Relaxed structures: Mg8SeSTe6

In Mg8SeSTe6, a fraction x of the Mg atoms was replaced by Ca. Every composition used one cell of 16 atoms with 8 of these sites, and the atoms and the lattice relaxed.

Mg8SeSTe6 (Pm), relaxed in r2SCAN:
{"group": "Pm", "cell": {"a": 7.243, "b": 8.925, "c": 7.722, "beta": 90.01}, "sites": [["Mg", "1a", 0.003, 0, 0.1458], ["Mg", "1a", 0.5305, 0, 0.8263], ["Mg", "1b", 0.0475, 0.5, 0.1716], ["Mg", "1b", 0.5009, 0.5, 0.8662], ["Mg", "2c", 0.0019, 0.239, 0.6737], ["Mg", "2c", 0.5006, 0.2703, 0.3212], ["S", "1b", 0.3896, 0.5, 0.1703], ["Se", "1a", 0.8873, 0, 0.8293], ["Te", "1a", 0.3892, 0, 0.1625], ["Te", "1b", 0.8875, 0.5, 0.8433], ["Te", "2c", 0.3876, 0.2546, 0.6681], ["Te", "2c", 0.8872, 0.2517, 0.3293]]}

CaMg7SeSTe6 (Pm), relaxed in PBEsol:
{"group": "Pm", "cell": {"a": 7.17, "b": 9.012, "c": 7.875, "beta": 90.54}, "sites": [["Ca", "1a", 0.012, 0, 0.1389], ["Mg", "1a", 0.4743, 0, 0.8171], ["Mg", "1b", 0.5015, 0.5, 0.8677], ["Mg", "1b", 0.9506, 0.5, 0.1742], ["Mg", "2c", 0.5012, 0.2737, 0.3239], ["Mg", "2c", 0.9999, 0.2469, 0.6741], ["S", "1b", 0.6076, 0.5, 0.1696], ["Se", "1a", 0.1166, 0, 0.7986], ["Te", "1a", 0.5837, 0, 0.161], ["Te", "1b", 0.1112, 0.5, 0.8543], ["Te", "2c", 0.1138, 0.2667, 0.3429], ["Te", "2c", 0.6114, 0.2577, 0.6683]]}

Ca4Mg4SeSTe6 (Pm), relaxed in PBEsol:
{"group": "Pm", "cell": {"a": 6.268, "b": 9.722, "c": 8.676, "beta": 90.22}, "sites": [["Ca", "2c", 0.0594, 0.241, 0.6746], ["Ca", "2c", 0.5579, 0.2672, 0.3198], ["Mg", "1a", 0.0327, 0, 0.1426], ["Mg", "1a", 0.4892, 0, 0.8315], ["Mg", "1b", 0.5387, 0.5, 0.8692], ["Mg", "1b", 0.9725, 0.5, 0.1663], ["S", "1b", 0.5801, 0.5, 0.1519], ["Se", "1a", 0.0712, 0, 0.8482], ["Te", "1a", 0.5668, 0, 0.1429], ["Te", "1b", 0.0734, 0.5, 0.8623], ["Te", "2c", 0.0622, 0.25, 0.3178], ["Te", "2c", 0.5631, 0.255, 0.6804]]}

Ca7MgSeSTe6 (Pm), relaxed in PBEsol:
{"group": "Pm", "cell": {"a": 6.202, "b": 10.18, "c": 8.966, "beta": 90.07}, "sites": [["Ca", "1a", 0.0529, 0, 0.1427], ["Ca", "1a", 0.5533, 0, 0.8235], ["Ca", "1b", 0.5562, 0.5, 0.8729], ["Ca", "2c", 0.0532, 0.2479, 0.6724], ["Ca", "2c", 0.5541, 0.2703, 0.3199], ["Mg", "1b", 0.9732, 0.5, 0.1758], ["S", "1b", 0.5749, 0.5, 0.1729], ["Se", "1a", 0.0533, 0, 0.8231], ["Te", "1a", 0.5532, 0, 0.1616], ["Te", "1b", 0.0584, 0.5, 0.8688], ["Te", "2c", 0.0563, 0.2623, 0.324], ["Te", "2c", 0.5536, 0.2612, 0.663]]}

Ca8SeSTe6 (Pmm2), relaxed in PBEsol:
{"group": "Pmm2", "cell": {"a": 6.129, "b": 10.381, "c": 9.058}, "sites": [["Ca", "1a", 0, 0, 0.8581], ["Ca", "1b", 0, 0.5, 0.8251], ["Ca", "1c", 0.5, 0, 0.1758], ["Ca", "1d", 0.5, 0.5, 0.1314], ["Ca", "2g", 0, 0.2411, 0.3261], ["Ca", "2h", 0.5, 0.2678, 0.6788], ["S", "1d", 0.5, 0.5, 0.8266], ["Se", "1a", 0, 0, 0.174], ["Te", "1b", 0, 0.5, 0.1569], ["Te", "1c", 0.5, 0, 0.8393], ["Te", "2g", 0, 0.2452, 0.6667], ["Te", "2h", 0.5, 0.2589, 0.3348]]}
